Relaxed structures: Ba2GaNbO6

One point defect at a time was put into Ba2GaNbO6: Nb-on-Ga antisite; Nb vacancy. The perfect cell has 40 atoms. Its lattice was held, and the atoms relaxed.

Ba2GaNbO6 (P4/mmm), relaxed in r2SCAN:
{"group": "P4/mmm", "cell": {"a": 4.03, "c": 8.176}, "sites": [["Ba", "2h", 0.5, 0.5, 0.2273], ["Ga", "1a", 0, 0, 0], ["Nb", "1b", 0, 0, 0.5], ["O", "2e", 0, 0.5, 0.5], ["O", "2f", 0, 0.5, 0], ["O", "2g", 0, 0, 0.2605]]}

A neutral Nb-on-Ga antisite in Ba2GaNbO6 (P4/mmm), 40-atom cell, relaxed in r2SCAN:
{"group": "I4/mmm", "cell": {"a": 8.06, "c": 16.352}, "sites": [["Ba", "16m", 0.2449, 0.2449, 0.3816], ["Ga", "2b", 0, 0, 0.5], ["Ga", "4c", 0, 0.5, 0], ["Nb", "2a", 0, 0, 0], ["Nb", "4d", 0, 0.5, 0.25], ["Nb", "4e", 0, 0, 0.25], ["O", "4e", 0, 0, 0.1245], ["O", "4e", 0, 0, 0.3711], ["O", "8g", 0, 0.5, 0.1275], ["O", "8i", 0, 0.2478, 0], ["O", "8j", 0, 0.2512, 0.5], ["O", "16n", 0, 0.2495, 0.2492]]}

A neutral Nb-on-Ga antisite in Ba2GaNbO6 (P4/mmm), 40-atom cell, relaxed in PBEsol:
{"group": "I4/mmm", "cell": {"a": 8.027, "c": 16.244}, "sites": [["Ba", "16m", 0.2447, 0.2447, 0.3816], ["Ga", "2b", 0, 0, 0.5], ["Ga", "4c", 0, 0.5, 0], ["Nb", "2a", 0, 0, 0], ["Nb", "4d", 0, 0.5, 0.25], ["Nb", "4e", 0, 0, 0.2499], ["O", "4e", 0, 0, 0.1246], ["O", "4e", 0, 0, 0.3715], ["O", "8g", 0, 0.5, 0.1273], ["O", "8i", 0, 0.2476, 0], ["O", "8j", 0, 0.2512, 0.5], ["O", "16n", 0, 0.2495, 0.2493]]}

A neutral Nb vacancy in Ba2GaNbO6 (P4/mmm), 40-atom cell, spin-polarized, relaxed in r2SCAN:
{"group": "I4/mmm", "cell": {"a": 8.06, "c": 16.352}, "sites": [["Ba", "16m", 0.2378, 0.2378, 0.1275], ["Ga", "4d", 0, 0.5, 0.25], ["Ga", "4e", 0, 0, 0.2624], ["Nb", "2b", 0, 0, 0.5], ["Nb", "4c", 0, 0.5, 0], ["O", "4e", 0, 0, 0.1467], ["O", "4e", 0, 0, 0.3801], ["O", "8g", 0, 0.5, 0.1234], ["O", "8i", 0, 0.2645, 0], ["O", "8j", 0, 0.2472, 0.5], ["O", "16n", 0, 0.2532, 0.2549]]}

A neutral Nb vacancy in Ba2GaNbO6 (P4/mmm), 40-atom cell, spin-polarized, relaxed in PBEsol:
{"group": "I4/mmm", "cell": {"a": 8.027, "c": 16.244}, "sites": [["Ba", "16m", 0.2373, 0.2373, 0.1274], ["Ga", "4d", 0, 0.5, 0.25], ["Ga", "4e", 0, 0, 0.2614], ["Nb", "2b", 0, 0, 0.5], ["Nb", "4c", 0, 0.5, 0], ["O", "4e", 0, 0, 0.144], ["O", "4e", 0, 0, 0.38], ["O", "8g", 0, 0.5, 0.1236], ["O", "8i", 0, 0.2632, 0], ["O", "8j", 0, 0.2477, 0.5], ["O", "16n", 0, 0.2527, 0.2547]]}
